Relaxed structures: Au9CuIn2

In Au9CuIn2, one Au atom in 18 (site 4 of 4) was replaced by Co, Ga or Ag. All runs used one cell of 24 atoms, in which the atoms and the lattice relaxed.

Au9CuIn2 (P4/mmm), relaxed in r2SCAN:
{"group": "P4/mmm", "cell": {"a": 4.14, "c": 12.343}, "sites": [["Au", "1c", 0.5, 0.5, 0], ["Au", "2e", 0, 0.5, 0.5], ["Au", "2h", 0.5, 0.5, 0.3272], ["Au", "4i", 0, 0.5, 0.1552], ["Cu", "1a", 0, 0, 0], ["In", "2g", 0, 0, 0.3263]]}

Au9CuIn2 (P4/mmm), relaxed in PBEsol:
{"group": "P4/mmm", "cell": {"a": 4.113, "c": 12.183}, "sites": [["Au", "1c", 0.5, 0.5, 0], ["Au", "2e", 0, 0.5, 0.5], ["Au", "2h", 0.5, 0.5, 0.3271], ["Au", "4i", 0, 0.5, 0.1554], ["Cu", "1a", 0, 0, 0], ["In", "2g", 0, 0, 0.3265]]}

Au9CuIn2 (P4/mmm), relaxed in HSE06:
{"group": "P4/mmm", "cell": {"a": 4.143, "c": 12.377}, "sites": [["Au", "1c", 0.5, 0.5, 0], ["Au", "2e", 0, 0.5, 0.5], ["Au", "2h", 0.5, 0.5, 0.3273], ["Au", "4i", 0, 0.5, 0.1562], ["Cu", "1a", 0, 0, 0], ["In", "2g", 0, 0, 0.3268]]}

Co substituting for Au (site 4 of 4) in Au9CuIn2 (P4/mmm), 1 in 18, spin-polarized, relaxed in r2SCAN:
24
Lattice="-4.0834 4.1089 0 -4.0834 -4.1089 0 4.0834 0 12.4738" pbc="T T T"
Cu -4.083 -4.056 0.058
Au -5.976 -2.054 0.05
Au -2.191 -2.054 0.05
Cu -4.083 -0.053 0.058
Au -4.083 2.054 1.833
Co -4.083 -2.054 1.988
Au -6.125 0 1.954
Au -2.042 0 1.954
Au -2.112 -2.054 4.036
In -4.083 -0.002 4.012
In 0 0.002 4.012
Au -1.972 2.054 4.036
Au -4.083 2.054 6.096
Au -6.125 0 6.219
Au -2.042 0 6.219
Au 0 2.054 6.308
Au -2 -2.054 8.367
In -4.083 -0.034 8.429
In 0 0.034 8.429
Au -2.083 2.054 8.367
Au 0 -2.054 10.456
Au -2.042 0 10.578
Au 2.042 0 10.578
Au 0 2.054 10.654

Co substituting for Au (site 4 of 4) in Au9CuIn2 (P4/mmm), 1 in 18, spin-polarized, relaxed in PBEsol:
24
Lattice="-4.0851 4.1477 0 -4.0851 -4.1477 0 4.0851 0 11.9725" pbc="T T T"
Cu -4.085 -4.075 0.066
Au -5.957 -2.074 0.067
Au -2.213 -2.074 0.067
Cu -4.085 -0.072 0.066
Au -4.085 2.074 1.763
Au -6.128 0 1.865
Au -2.043 0 1.865
Co -4.085 -2.074 1.956
In -4.085 -0.049 3.831
In 0 0.049 3.831
Au -2.067 -2.074 3.858
Au -2.018 2.074 3.858
Au -4.085 2.074 5.873
Au -6.128 0 5.959
Au -2.043 0 5.959
Au 0 2.074 6.011
Au -2.036 -2.074 8.04
Au -2.049 2.074 8.04
In -4.085 -0.024 8.076
In 0 0.024 8.076
Au 0 -2.074 10.018
Au -2.043 0 10.159
Au 2.043 0 10.159
Au 0 2.074 10.261

Ga substituting for Au (site 4 of 4) in Au9CuIn2 (P4/mmm), 1 in 18, relaxed in r2SCAN:
24
Lattice="-3.8212 4.2163 0 -3.8212 -4.2163 0 3.8212 0 13.1974" pbc="T T T"
Au -5.635 -2.108 0.01
Au -2.008 -2.108 0.01
Cu -3.821 0.071 0.042
Cu -3.821 4.145 0.042
Ga -3.821 -2.108 1.854
Au -5.732 0 2.045
Au -1.911 0 2.045
Au -3.821 2.108 2.033
Au -2.405 -2.108 4.187
Au -1.416 2.108 4.187
In 0 -0.428 4.338
In -3.821 0.428 4.338
Au -5.732 0 6.395
Au -1.911 0 6.395
Au 0 -2.108 6.791
Au 0 2.108 6.826
In -3.821 0.024 8.878
In 0 -0.024 8.878
Au -1.951 -2.108 8.974
Au -1.87 2.108 8.974
Au 0 -2.108 11.053
Au -1.911 0 11.24
Au 1.911 0 11.24
Au 0 2.108 11.202

Ga substituting for Au (site 4 of 4) in Au9CuIn2 (P4/mmm), 1 in 18, relaxed in PBEsol:
24
Lattice="-3.7987 4.1865 0 -3.7987 -4.1865 0 3.7987 0 13.0065" pbc="T T T"
Au -5.617 -2.093 0.005
Au -1.98 -2.093 0.005
Cu -3.799 0.061 0.039
Cu -3.799 4.126 0.039
Ga -3.799 -2.093 1.832
Au -5.698 0 2.032
Au -1.899 0 2.032
Au -3.799 2.093 2.003
Au -2.374 -2.093 4.147
Au -1.425 2.093 4.147
In 0 -0.407 4.276
In -3.799 0.407 4.276
Au -5.698 0 6.343
Au -1.899 0 6.343
Au 0 -2.093 6.666
Au 0 2.093 6.697
Au -1.929 -2.093 8.819
In -3.799 0.016 8.756
In 0 -0.016 8.756
Au -1.87 2.093 8.819
Au 0 -2.093 10.895
Au 0 2.093 11.005
Au -1.899 0 11.068
Au 1.899 0 11.068

Ga substituting for Au (site 4 of 4) in Au9CuIn2 (P4/mmm), 1 in 18, relaxed in HSE06:
24
Lattice="-3.7766 4.2702 0 -3.7766 -4.2702 0 3.7766 0 13.2087" pbc="T T T"
Au -5.594 -2.135 0.004
Au -1.959 -2.135 0.004
Cu -3.777 0.075 0.036
Cu -3.777 4.196 0.036
Ga -3.777 -2.135 1.855
Au -5.665 0 2.062
Au -1.888 0 2.062
Au -3.777 2.135 2.095
Au -2.348 -2.135 4.206
Au -1.429 2.135 4.206
In 0 -0.388 4.36
In -3.777 0.388 4.36
Au -5.665 0 6.49
Au -1.888 0 6.49
Au 0 -2.135 6.721
Au 0 2.135 6.781
Au -1.913 -2.135 8.931
In -3.777 0.017 8.897
In 0 -0.017 8.897
Au -1.863 2.135 8.931
Au 0 -2.135 11.052
Au -1.888 0 11.23
Au 1.888 0 11.23
Au 0 2.135 11.153

Ag substituting for Au (site 4 of 4) in Au9CuIn2 (P4/mmm), 1 in 18, relaxed in r2SCAN:
24
Lattice="-4.1075 4.1467 0 -4.1075 -4.1467 0 4.1075 0 12.4216" pbc="T T T"
Au -6.157 2.073 0.006
Au -2.058 2.073 0.006
Ag -4.107 -2.073 1.912
Au -6.161 0 1.922
Au -2.054 0 1.922
Au -4.107 2.073 1.94
Au -2.111 -2.073 4.051
In -4.107 0.027 4.059
In 0 -0.027 4.059
Au -1.996 2.073 4.051
Au -6.161 0 6.208
Au -2.054 0 6.208
Au -4.107 2.073 6.181
Au 0 2.073 6.256
Au -2.033 -2.073 8.363
In -4.107 0.004 8.37
In 0 -0.004 8.37
Au -2.075 2.073 8.363
Au 0 -2.073 10.519
Au -2.054 0 10.506
Au 2.054 0 10.506
Au 0 2.073 10.46
Cu 0 0.025 12.413
Cu 0 4.122 12.413

Ag substituting for Au (site 4 of 4) in Au9CuIn2 (P4/mmm), 1 in 18, relaxed in PBEsol:
24
Lattice="-4.0853 4.1104 0 -4.0853 -4.1104 0 4.0853 0 12.2613" pbc="T T T"
Au -6.124 -2.055 0.006
Au -2.047 -2.055 0.006
Ag -4.085 -2.055 1.9
Au -6.128 0 1.902
Au -2.043 0 1.902
Au -4.085 2.055 1.908
Au -2.077 -2.055 3.998
In -4.085 0.017 4.005
In 0 -0.017 4.005
Au -2.009 2.055 3.998
Au -2.043 0 6.128
Au 2.043 0 6.128
Au -4.085 2.055 6.115
Au 0 2.055 6.153
Au -2.032 -2.055 8.256
In -4.085 0.002 8.258
In 0 -0.002 8.258
Au -2.053 2.055 8.256
Au 0 2.055 10.338
Au 0 -2.055 10.368
Au -2.043 0 10.366
Au 2.043 0 10.366
Cu 0 0.015 12.256
Cu 0 4.095 12.256

Ag substituting for Au (site 4 of 4) in Au9CuIn2 (P4/mmm), 1 in 18, relaxed in HSE06:
24
Lattice="-4.1231 4.1549 0 -4.1231 -4.1549 0 4.1231 0 12.408" pbc="T T T"
Au -6.171 2.077 0.003
Au -2.075 2.077 0.003
Ag -4.123 -2.077 1.916
Au -6.185 0 1.935
Au -2.062 0 1.935
Au -4.123 2.077 1.954
Au -2.099 -2.077 4.054
In -4.123 0.02 4.062
In 0 -0.02 4.062
Au -2.024 2.077 4.054
Au -2.062 0 6.204
Au 2.062 0 6.204
Au -4.123 2.077 6.192
Au 0 2.077 6.227
Au -2.048 -2.077 8.35
In -4.123 0.005 8.353
In 0 -0.005 8.353
Au -2.075 2.077 8.35
Au 0 2.077 10.431
Au 0 -2.077 10.495
Au -2.062 0 10.479
Au 2.062 0 10.479
Cu 0 0.024 12.399
Cu 0 4.131 12.399
